Relaxed structures: MgSc2HfO6

In MgSc2HfO6, one Hf atom in 4 was replaced by Nb or In. All runs used one cell of 40 atoms, in which the atoms and the lattice relaxed.

Nb substituting for Hf in MgSc2HfO6 (R3), 1 in 4, spin-polarized, relaxed in r2SCAN (VASP):
{"group": "R3", "cell": {"a": 10.627, "c": 14.145}, "sites": [["Hf", "9b", 0.0004, 0.5005, 0.5009], ["Mg", "3a", 0, 0, 0.0007], ["Mg", "9b", 0.0016, 0.5007, 0.0002], ["Nb", "3a", 0, 0, 0.5053], ["O", "9b", 0.0164, 0.84, 0.4413], ["O", "9b", 0.0187, 0.3389, 0.4384], ["O", "9b", 0.0194, 0.6847, 0.9379], ["O", "9b", 0.0197, 0.1846, 0.9375], ["O", "9b", 0.1532, 0.0033, 0.6026], ["O", "9b", 0.1534, 0.1493, 0.1061], ["O", "9b", 0.1615, 0.68, 0.4378], ["O", "9b", 0.1655, 0.4804, 0.9377], ["Sc", "3a", 0, 0, 0.2144], ["Sc", "3a", 0, 0, 0.7067], ["Sc", "9b", 0.1664, 0.3336, 0.0447], ["Sc", "9b", 0.1669, 0.334, 0.5462]]}

Nb substituting for Hf in MgSc2HfO6 (R3), 1 in 4, spin-polarized, relaxed in PBEsol (VASP):
{"group": "R3", "cell": {"a": 10.596, "c": 14.091}, "sites": [["Hf", "9b", 0.0004, 0.5006, 0.5008], ["Mg", "3a", 0, 0, 0.0002], ["Mg", "9b", 0.0019, 0.5009, 0.9999], ["Nb", "3a", 0, 0, 0.5065], ["O", "9b", 0.0157, 0.8407, 0.4413], ["O", "9b", 0.0184, 0.338, 0.4383], ["O", "9b", 0.019, 0.6855, 0.938], ["O", "9b", 0.0193, 0.1856, 0.9375], ["O", "9b", 0.1524, 0.0027, 0.6025], ["O", "9b", 0.1527, 0.1498, 0.1062], ["O", "9b", 0.162, 0.6809, 0.4379], ["O", "9b", 0.1668, 0.4807, 0.9377], ["Sc", "3a", 0, 0, 0.2143], ["Sc", "3a", 0, 0, 0.7067], ["Sc", "9b", 0.1664, 0.3337, 0.0449], ["Sc", "9b", 0.1668, 0.3337, 0.5461]]}

In substituting for Hf in MgSc2HfO6 (R3), 1 in 4, spin-polarized, relaxed in r2SCAN (VASP):
{"group": "R3", "cell": {"a": 10.64, "c": 14.244}, "sites": [["Hf", "9b", 0.0003, 0.5002, 0.5014], ["In", "3a", 0, 0, 0.4985], ["Mg", "3a", 0, 0, 0.9995], ["Mg", "9b", 0.0027, 0.503, 0.0008], ["O", "9b", 0.0173, 0.3373, 0.4393], ["O", "9b", 0.0177, 0.8292, 0.4376], ["O", "9b", 0.0185, 0.1843, 0.9368], ["O", "9b", 0.0195, 0.6859, 0.9371], ["O", "9b", 0.1528, 0.0011, 0.6084], ["O", "9b", 0.1538, 0.1481, 0.1054], ["O", "9b", 0.1628, 0.6792, 0.4398], ["O", "9b", 0.1661, 0.481, 0.9374], ["Sc", "3a", 0, 0, 0.2123], ["Sc", "3a", 0, 0, 0.7094], ["Sc", "9b", 0.0012, 0.5012, 0.2122], ["Sc", "9b", 0.0013, 0.5004, 0.7109]]}

In substituting for Hf in MgSc2HfO6 (R3), 1 in 4, spin-polarized, relaxed in PBEsol (VASP):
{"group": "R3", "cell": {"a": 10.614, "c": 14.184}, "sites": [["Hf", "9b", 0.0007, 0.5008, 0.5012], ["In", "3a", 0, 0, 0.4978], ["Mg", "3a", 0, 0, 0.9992], ["Mg", "9b", 0.0023, 0.5027, 0.0003], ["O", "9b", 0.0013, 0.6477, 0.6038], ["O", "9b", 0.0166, 0.3363, 0.4397], ["O", "9b", 0.0173, 0.8278, 0.4376], ["O", "9b", 0.0184, 0.1853, 0.9369], ["O", "9b", 0.1522, 0.0004, 0.6083], ["O", "9b", 0.1531, 0.1483, 0.1056], ["O", "9b", 0.164, 0.6801, 0.4399], ["O", "9b", 0.1675, 0.4811, 0.9376], ["Sc", "3a", 0, 0, 0.2124], ["Sc", "3a", 0, 0, 0.7085], ["Sc", "9b", 0.0014, 0.5003, 0.7112], ["Sc", "9b", 0.0021, 0.501, 0.2123]]}
